Computed properties of Ti5ReMo2 (Pmm2)

This crystal was modelled from Ti5Mo3 (Pmm2) by replacing 33.3% of the Mo by Re in an ordered pattern.

Method
r2SCAN: meta-GGA DFT, gave the structure
HSE06: hybrid DFT, relaxed for itself
PBEsol: plane-wave DFT, relaxed for itself
PET-OMAD-S: machine-learned potential, relaxed for itself

Computing times, on virtual CPUs of a shared AMD EPYC server
Method | k-points | One run
r2SCAN | 12×6×6 | 2.8 min on 1 CPU
PBEsol | 12×6×6 | 97 s on 1 CPU
r2SCAN+SOC | 12×6×6 | 2.3 min on 4 CPUs
HSE06 | 10×5×5 | 2.7 min on 4 CPUs
HSEsol | 10×5×5 | 2.4 min on 4 CPUs
PET-OMAD-S | n/a | under 1 s on 1 CPU
One run is the wall time to compute the 8-atom cell from scratch, at fixed geometry with those k-points, plus any analysis of its bands, orbitals and charges, which differs between methods.

HSE06 tends to make a metal's bands too wide and its moments too large, so a GGA is often nearer to measurement. The density of states is a broadened average over interpolated bands, and can be 20% or more from the value at the Fermi level itself.

Structure
Orthorhombic, Pmm2 (No. 25), with a = 3.155 Å, b = 6.345 Å, c = 6.451 Å
Ti 1a (0, 0, 0.996), 1a (0, 0, 0.460), 1b (0, 1/2, 0.003), 2h (1/2, 0.267, 0.722)
Re 1b (0, 1/2, 0.478)
Mo 2h (1/2, 0.254, 0.240)

Stability
At 0 K, PBEsol finds no imaginary vibration at the zone centre.

Properties
Formation energy (eV/atom): r2SCAN gives −0.118, HSE06 gives −0.099, PBEsol gives −0.116, PET-OMAD-S gives −0.129
Volume per atom (Å³): r2SCAN gives 16.14, HSE06 gives 16.10, PBEsol gives 15.67, PET-OMAD-S gives 15.68
Bulk modulus (GPa): r2SCAN gives 158, PBEsol gives 163, PET-OMAD-S gives 142
Density of states within 0.4 eV of E_F (states/eV per atom): r2SCAN gives 1.28, HSE06 gives 0.90, PBEsol gives 1.37
Shear modulus (GPa): r2SCAN gives 50, PBEsol gives 49, PET-OMAD-S gives 42
Debye temperature from elasticity (K): r2SCAN gives 332, PBEsol gives 329, PET-OMAD-S gives 303

It has no band gap in r2SCAN, and the states at the Fermi level are mainly Ti d. It has none in HSE06 or HSEsol either.